Relaxed structures: Sc4CSeS2

The Se and S atoms of Sc4CSeS2 were arranged in different patterns on the sites that they share. All patterns used one cell of 16 atoms with 6 of these sites, and the atoms and the lattice relaxed.

Sc4CSeS2 (Imma), Imma order with 62% unlike pairs, relaxed in PBEsol:
{"group": "Imma", "cell": {"a": 7.118, "b": 10.247, "c": 7.309}, "sites": [["C", "4c", 0.25, 0.25, 0.25], ["S", "4a", 0, 0, 0], ["S", "4d", 0.25, 0.25, 0.75], ["Sc", "4e", 0, 0.25, 0.0328], ["Sc", "4e", 0, 0.25, 0.4635], ["Sc", "8g", 0.25, 0.0253, 0.25], ["Se", "4b", 0, 0, 0.5]]}

Sc4CSeS2 (P-1), relaxed in PBEsol:
{"group": "P-1", "cell": {"a": 7.094, "b": 7.176, "c": 7.245, "alpha": 60.95, "beta": 60.7, "gamma": 60.4}, "sites": [["C", "1g", 0, 0.5, 0.5], ["C", "1h", 0.5, 0.5, 0.5], ["S", "1b", 0, 0, 0.5], ["S", "1d", 0.5, 0, 0], ["S", "1e", 0.5, 0.5, 0], ["S", "1f", 0.5, 0, 0.5], ["Sc", "2i", 0.2309, 0.2682, 0.2793], ["Sc", "2i", 0.2529, 0.7132, 0.2869], ["Sc", "2i", 0.2565, 0.2844, 0.708], ["Sc", "2i", 0.2804, 0.7299, 0.7187], ["Se", "1a", 0, 0, 0], ["Se", "1c", 0, 0.5, 0]]}

Sc4CSeS2 (Imma), Imma order with 46% unlike pairs, relaxed in r2SCAN:
{"group": "Imma", "cell": {"a": 7.203, "b": 7.375, "c": 10.367}, "sites": [["C", "4c", 0.25, 0.25, 0.25], ["S", "4b", 0, 0, 0.5], ["S", "4d", 0.25, 0.25, 0.75], ["Sc", "8h", 0, 0.0353, 0.2535], ["Sc", "8i", 0.2401, 0.25, 0.4735], ["Se", "4a", 0, 0, 0]]}

Sc4CSeS2 (Imma), Imma order with 46% unlike pairs, relaxed in PBEsol:
{"group": "Imma", "cell": {"a": 7.122, "b": 7.296, "c": 10.238}, "sites": [["C", "4c", 0.25, 0.25, 0.25], ["S", "4b", 0, 0, 0.5], ["S", "4d", 0.25, 0.25, 0.75], ["Sc", "8h", 0, 0.0345, 0.2536], ["Sc", "8i", 0.2402, 0.25, 0.4752], ["Se", "4a", 0, 0, 0]]}
